Crystal record: VFe3O6 (R3)

This crystal was derived from Fe2O3 (R-3c) by replacing 25% of the Fe by V in an ordered pattern.

Method
The geometry is from r2SCAN (our DFT code, 500 eV cutoff) under symmetry constraints. Values from PBEsol (our DFT code) and the machine-learned potential PET-OMat-S follow a separate relaxation.

Computing times, on virtual CPUs of a shared AMD EPYC server
Method | k-points | One run
r2SCAN (our DFT code) | 8×8×8 | 4.1 min on 1 CPU
PBEsol (our DFT code) | 8×8×8 | 1.9 min on 1 CPU
HSE06 (VASP) | 5×5×5 | not given
PET-OMat-S | n/a | 1.3 s on 1 CPU
One run is the wall time to compute the 10-atom cell from scratch, at fixed geometry with those k-points, plus any analysis of its bands, orbitals and charges, which differs between methods.

r2SCAN often misses the gap of magnetic compounds like this one. The density of states is a broadened average over interpolated bands, and can be 20% or more from the value at the Fermi level itself. Bulk VFe3O6 was computed with parallel spins. At its relaxed geometry under PBEsol, the lower of two antiparallel starts ends about 185 meV per magnetic atom lower, so the moment, gap and stability given are not the ground state's.

Properties
Formation energy (eV/atom): PBEsol gives −1.533
Spin moment per atom (μB): PBEsol gives 1.30
Volume per atom (Å³): PBEsol gives 9.83, PET-OMat-S gives 10.63
Bulk modulus (GPa): PBEsol gives 186, PET-OMat-S gives 179
Density of states within 0.4 eV of E_F (states/eV per atom): PBEsol gives 0.66
Shear modulus (GPa): PBEsol gives 66, PET-OMat-S gives 59

The hybrid HSE03 in our DFT code has no result, as its electronic state failed the program's own checks. The hybrid HSE06 in our DFT code has no result, as its electronic state failed the program's own checks.

Stability
At 0 K, r2SCAN finds it unstable in this magnetic order, though PBEsol finds no imaginary vibration at the zone centre.

Structure
The crystal is trigonal, R3 (No. 146, hexagonal axes), with a = 5.033 Å, c = 13.759 Å. Its sites are O 9b (0.3040, 0.0081, 0.2531), 9b (0.6490, 0.0091, 0.0835); V 3a (0, 0, 0.3492); Fe 3a (0, 0, 0.6456), 3a (0, 0, 0.1422), 3a (0, 0, 0.8532).